Relaxed structures: HfTi2N3

Films of HfTi2N3 with (001) faces were cut to different thicknesses. Each has the bulk's composition, and bare surfaces. Indices refer to the conventional cell of the ordered crystal (Immm). On the cubic axes of the simpler crystal in which Ti and Hf aren't told apart, (001) is of the type {110}. The in-plane lattice was held at the bulk's, and all atoms relaxed.

The (001) surface of HfTi2N3 (Immm), 4.6 Å film, relaxed in PBEsol (Quantum ESPRESSO):
6
Lattice="4.3205 0 0 0 3.0557 0 0 0 16.1271" pbc="T T F"
N 0 0 6.526
Ti 2.16 0 6.713
Hf 0 1.528 8.064
N 2.16 1.528 8.064
Ti 2.16 0 9.414
N 0 0 9.601

The (001) surface of HfTi2N3 (Immm), 4.6 Å film, relaxed in PBE (CP2K):
6
Lattice="4.3521 0 0 0 3.0877 0 0 0 16.1271" pbc="T T F"
N 0 0 6.53
Ti 2.176 0 6.698
Hf 0 1.544 8.064
N 2.176 1.544 8.064
Ti 2.176 0 9.429
N 0 0 9.597

The (001) surface of HfTi2N3 (Immm), 9.2 Å film, relaxed in PBEsol (Quantum ESPRESSO):
12
Lattice="4.3205 0 0 0 3.0557 0 0 0 20.7028" pbc="T T F"
N 0 0 6.549
Ti 2.16 0 6.732
Hf 0 1.528 8.005
N 2.16 1.528 8.047
Ti 2.16 0 9.575
N 0 0 9.65
Ti 0 1.528 11.128
N 2.16 1.528 11.052
N 0 0 12.656
Hf 2.16 0 12.698
Ti 0 1.528 13.97
N 2.16 1.528 14.154

The (001) surface of HfTi2N3 (Immm), 9.2 Å film, relaxed in PBE (CP2K):
12
Lattice="4.3521 0 0 0 3.0877 0 0 0 20.7028" pbc="T T F"
N 0 0 6.535
Ti 2.176 0 6.697
Hf 0 1.544 7.978
N 2.176 1.544 8.024
N 0 0 9.628
Ti 2.176 0 9.573
Ti 0 1.544 11.129
N 2.176 1.544 11.074
N 0 0 12.679
Hf 2.176 0 12.725
Ti 0 1.544 14.005
N 2.176 1.544 14.168

The (001) surface of HfTi2N3 (Immm), 13.7 Å film, relaxed in PBEsol (Quantum ESPRESSO):
18
Lattice="4.3205 0 0 0 3.0557 0 0 0 25.2784" pbc="T T F"
N 0 0 6.557
Ti 2.16 0 6.747
Hf 0 1.528 8.01
N 2.16 1.528 8.047
Ti 2.16 0 9.589
N 0 0 9.66
Ti 0 1.528 11.14
N 2.16 1.528 11.072
N 0 0 12.639
Hf 2.16 0 12.639
Ti 0 1.528 14.138
N 2.16 1.528 14.206
N 0 0 15.618
Ti 2.16 0 15.689
N 2.16 1.528 17.232
Hf 0 1.528 17.269
Ti 2.16 0 18.531
N 0 0 18.721

The (001) surface of HfTi2N3 (Immm), 13.7 Å film, relaxed in PBE (CP2K):
18
Lattice="4.3521 0 0 0 3.0877 0 0 0 25.2784" pbc="T T F"
N 0 0 6.522
Ti 2.176 0 6.688
Hf 0 1.544 7.961
N 2.176 1.544 8.001
N 0 0 9.614
Ti 2.176 0 9.569
Ti 0 1.544 11.117
N 2.176 1.544 11.078
N 0 0 12.639
Hf 2.176 0 12.639
Ti 0 1.544 14.162
N 2.176 1.544 14.201
N 0 0 15.664
Ti 2.176 0 15.71
Hf 0 1.544 17.318
N 2.176 1.544 17.278
Ti 2.176 0 18.59
N 0 0 18.756

The (001) surface of HfTi2N3 (Immm), 18.3 Å film, relaxed in PBEsol (Quantum ESPRESSO):
24
Lattice="4.3205 0 0 0 3.0557 0 0 0 29.8541" pbc="T T F"
N 0 0 6.562
Ti 2.16 0 6.749
Hf 0 1.528 8.014
N 2.16 1.528 8.049
Ti 2.16 0 9.601
N 0 0 9.666
Ti 0 1.528 11.135
N 2.16 1.528 11.076
N 0 0 12.639
Hf 2.16 0 12.648
Ti 0 1.528 14.157
N 2.16 1.528 14.209
N 0 0 15.645
Ti 2.16 0 15.697
Hf 0 1.528 17.206
N 2.16 1.528 17.215
Ti 2.16 0 18.719
N 0 0 18.778
N 2.16 1.528 20.188
Ti 0 1.528 20.253
N 0 0 21.805
Hf 2.16 0 21.84
Ti 0 1.528 23.105
N 2.16 1.528 23.292

The (001) surface of HfTi2N3 (Immm), 18.3 Å film, relaxed in PBE (CP2K):
24
Lattice="4.3521 0 0 0 3.0877 0 0 0 29.8541" pbc="T T F"
N 0 0 6.5
Ti 2.176 0 6.663
Hf 0 1.544 7.936
N 2.176 1.544 7.977
N 0 0 9.593
Ti 2.176 0 9.556
Ti 0 1.544 11.081
N 2.176 1.544 11.058
N 0 0 12.615
Hf 2.176 0 12.624
Ti 0 1.544 14.165
N 2.176 1.544 14.178
N 0 0 15.676
Ti 2.176 0 15.689
Hf 0 1.544 17.231
N 2.176 1.544 17.24
N 0 0 18.796
Ti 2.176 0 18.773
Ti 0 1.544 20.298
N 2.176 1.544 20.261
N 0 0 21.878
Hf 2.176 0 21.918
Ti 0 1.544 23.191
N 2.176 1.544 23.354
